Relaxed structures: TaW3S5Te3

Biaxial strain was applied to TaW3S5Te3 in the (0001) plane. Positive strain is tensile. Indices refer to the conventional cell of the ordered crystal (P3m1). The atoms and the rest of the lattice relaxed, so that the only stress is the imposed one.

TaW3S5Te3 (P3m1), relaxed in rev-vdW-DF2 (VASP):
{"group": "P3m1", "cell": {"a": 3.341, "c": 25.904}, "sites": [["S", "1a", 0, 0, 0.199], ["S", "1a", 0, 0, 0.6872], ["S", "1c", "2/3", "1/3", 0.3149], ["S", "1c", "2/3", "1/3", 0.4353], ["S", "1c", "2/3", "1/3", 0.8016], ["Ta", "1a", 0, 0, 0.3749], ["Te", "1a", 0, 0, 0.0674], ["Te", "1a", 0, 0, 0.5557], ["Te", "1c", "2/3", "1/3", 0.9331], ["W", "1a", 0, 0, 0.8589], ["W", "1c", "2/3", "1/3", 0.1416], ["W", "1c", "2/3", "1/3", 0.6304]]}

TaW3S5Te3 (P3m1), -0.75% biaxial strain in the (0001) plane, relaxed in r2SCAN+D3(BJ) (VASP):
{"group": "P3m1", "cell": {"a": 3.314, "c": 26.015}, "sites": [["S", "1a", 0, 0, 0.1986], ["S", "1a", 0, 0, 0.6872], ["S", "1c", "2/3", "1/3", 0.3153], ["S", "1c", "2/3", "1/3", 0.4347], ["S", "1c", "2/3", "1/3", 0.8016], ["Ta", "1a", 0, 0, 0.3748], ["Te", "1a", 0, 0, 0.0682], ["Te", "1a", 0, 0, 0.5569], ["Te", "1c", "2/3", "1/3", 0.932], ["W", "1a", 0, 0, 0.8585], ["W", "1c", "2/3", "1/3", 0.1415], ["W", "1c", "2/3", "1/3", 0.6308]]}

TaW3S5Te3 (P3m1), -0.75% biaxial strain in the (0001) plane, relaxed in rev-vdW-DF2 (VASP):
{"group": "P3m1", "cell": {"a": 3.316, "c": 25.981}, "sites": [["S", "1a", 0, 0, 0.1992], ["S", "1a", 0, 0, 0.6875], ["S", "1c", "2/3", "1/3", 0.3147], ["S", "1c", "2/3", "1/3", 0.4355], ["S", "1c", "2/3", "1/3", 0.8013], ["Ta", "1a", 0, 0, 0.3749], ["Te", "1a", 0, 0, 0.0672], ["Te", "1a", 0, 0, 0.5556], ["Te", "1c", "2/3", "1/3", 0.9333], ["W", "1a", 0, 0, 0.8588], ["W", "1c", "2/3", "1/3", 0.1415], ["W", "1c", "2/3", "1/3", 0.6305]]}

TaW3S5Te3 (P3m1), -1.5% biaxial strain in the (0001) plane, relaxed in r2SCAN+D3(BJ) (VASP):
{"group": "P3m1", "cell": {"a": 3.289, "c": 26.075}, "sites": [["S", "1a", 0, 0, 0.1986], ["S", "1a", 0, 0, 0.6875], ["S", "1c", "2/3", "1/3", 0.3151], ["S", "1c", "2/3", "1/3", 0.4349], ["S", "1c", "2/3", "1/3", 0.8015], ["Ta", "1a", 0, 0, 0.3748], ["Te", "1a", 0, 0, 0.0678], ["Te", "1a", 0, 0, 0.5568], ["Te", "1c", "2/3", "1/3", 0.9322], ["W", "1a", 0, 0, 0.8585], ["W", "1c", "2/3", "1/3", 0.1414], ["W", "1c", "2/3", "1/3", 0.6309]]}

TaW3S5Te3 (P3m1), -1.5% biaxial strain in the (0001) plane, relaxed in rev-vdW-DF2 (VASP):
{"group": "P3m1", "cell": {"a": 3.291, "c": 26.053}, "sites": [["S", "1a", 0, 0, 0.1994], ["S", "1a", 0, 0, 0.6877], ["S", "1c", "2/3", "1/3", 0.3147], ["S", "1c", "2/3", "1/3", 0.4358], ["S", "1c", "2/3", "1/3", 0.801], ["Ta", "1a", 0, 0, 0.3751], ["Te", "1a", 0, 0, 0.0669], ["Te", "1a", 0, 0, 0.5554], ["Te", "1c", "2/3", "1/3", 0.9334], ["W", "1a", 0, 0, 0.8587], ["W", "1c", "2/3", "1/3", 0.1415], ["W", "1c", "2/3", "1/3", 0.6304]]}

TaW3S5Te3 (P3m1), -2.25% biaxial strain in the (0001) plane, relaxed in r2SCAN+D3(BJ) (VASP):
{"group": "P3m1", "cell": {"a": 3.264, "c": 26.143}, "sites": [["S", "1a", 0, 0, 0.199], ["S", "1a", 0, 0, 0.6875], ["S", "1c", "2/3", "1/3", 0.315], ["S", "1c", "2/3", "1/3", 0.4351], ["S", "1c", "2/3", "1/3", 0.8012], ["Ta", "1a", 0, 0, 0.3748], ["Te", "1a", 0, 0, 0.0677], ["Te", "1a", 0, 0, 0.5564], ["Te", "1c", "2/3", "1/3", 0.9324], ["W", "1a", 0, 0, 0.8585], ["W", "1c", "2/3", "1/3", 0.1416], ["W", "1c", "2/3", "1/3", 0.6307]]}

TaW3S5Te3 (P3m1), -2.25% biaxial strain in the (0001) plane, relaxed in rev-vdW-DF2 (VASP):
{"group": "P3m1", "cell": {"a": 3.266, "c": 26.122}, "sites": [["S", "1a", 0, 0, 0.1997], ["S", "1a", 0, 0, 0.6879], ["S", "1c", "2/3", "1/3", 0.3146], ["S", "1c", "2/3", "1/3", 0.436], ["S", "1c", "2/3", "1/3", 0.8007], ["Ta", "1a", 0, 0, 0.3751], ["Te", "1a", 0, 0, 0.0668], ["Te", "1a", 0, 0, 0.5551], ["Te", "1c", "2/3", "1/3", 0.9336], ["W", "1a", 0, 0, 0.8586], ["W", "1c", "2/3", "1/3", 0.1416], ["W", "1c", "2/3", "1/3", 0.6304]]}

TaW3S5Te3 (P3m1), -2.25% biaxial strain in the (0001) plane, other dimensions held, relaxed in r2SCAN+D3(BJ) (VASP):
{"group": "P3m1", "cell": {"a": 3.264, "c": 25.941}, "sites": [["S", "1a", 0, 0, 0.1996], ["S", "1a", 0, 0, 0.6879], ["S", "1c", "2/3", "1/3", 0.3144], ["S", "1c", "2/3", "1/3", 0.4353], ["S", "1c", "2/3", "1/3", 0.8009], ["Ta", "1a", 0, 0, 0.3747], ["Te", "1a", 0, 0, 0.0673], ["Te", "1a", 0, 0, 0.5558], ["Te", "1c", "2/3", "1/3", 0.9331], ["W", "1a", 0, 0, 0.8586], ["W", "1c", "2/3", "1/3", 0.1417], ["W", "1c", "2/3", "1/3", 0.6307]]}

TaW3S5Te3 (P3m1), -2.25% biaxial strain in the (0001) plane, other dimensions held, relaxed in rev-vdW-DF2 (VASP):
{"group": "P3m1", "cell": {"a": 3.266, "c": 25.904}, "sites": [["S", "1a", 0, 0, 0.2001], ["S", "1a", 0, 0, 0.6884], ["S", "1c", "2/3", "1/3", 0.3139], ["S", "1c", "2/3", "1/3", 0.4363], ["S", "1c", "2/3", "1/3", 0.8005], ["Ta", "1a", 0, 0, 0.3749], ["Te", "1a", 0, 0, 0.0662], ["Te", "1a", 0, 0, 0.5546], ["Te", "1c", "2/3", "1/3", 0.9343], ["W", "1a", 0, 0, 0.8588], ["W", "1c", "2/3", "1/3", 0.1415], ["W", "1c", "2/3", "1/3", 0.6305]]}
